Relaxed structures: TiNb2MoN4

Biaxial strain was applied to TiNb2MoN4 in the (0001) plane. Positive strain is tensile. The atoms and the rest of the lattice relaxed, so that the only stress is the imposed one.

TiNb2MoN4 (P-3m1), -0.5% biaxial strain in the (0001) plane, relaxed in PBEsol (Quantum ESPRESSO):
{"group": "P-3m1", "cell": {"a": 2.882, "c": 11.219}, "sites": [["Mo", "1a", 0, 0, 0], ["N", "2d", "1/3", "2/3", 0.6204], ["N", "2d", "1/3", "2/3", 0.8736], ["Nb", "2c", 0, 0, 0.2529], ["Ti", "1b", 0, 0, 0.5]]}

TiNb2MoN4 (P-3m1), -1% biaxial strain in the (0001) plane, relaxed in PBEsol (Quantum ESPRESSO):
{"group": "P-3m1", "cell": {"a": 2.868, "c": 11.246}, "sites": [["Mo", "1a", 0, 0, 0], ["N", "2d", "1/3", "2/3", 0.6204], ["N", "2d", "1/3", "2/3", 0.8737], ["Nb", "2c", 0, 0, 0.253], ["Ti", "1b", 0, 0, 0.5]]}

TiNb2MoN4 (P-3m1), -1.5% biaxial strain in the (0001) plane, relaxed in PBEsol (Quantum ESPRESSO):
{"group": "P-3m1", "cell": {"a": 2.853, "c": 11.272}, "sites": [["Mo", "1a", 0, 0, 0], ["N", "2d", "1/3", "2/3", 0.6203], ["N", "2d", "1/3", "2/3", 0.8737], ["Nb", "2c", 0, 0, 0.2531], ["Ti", "1b", 0, 0, 0.5]]}

TiNb2MoN4 (P-3m1), -1.5% biaxial strain in the (0001) plane, other dimensions held, relaxed in PBEsol (Quantum ESPRESSO):
{"group": "P-3m1", "cell": {"a": 2.853, "c": 11.194}, "sites": [["Mo", "1a", 0, 0, 0], ["N", "2d", "1/3", "2/3", 0.6201], ["N", "2d", "1/3", "2/3", 0.8736], ["Nb", "2c", 0, 0, 0.2531], ["Ti", "1b", 0, 0, 0.5]]}
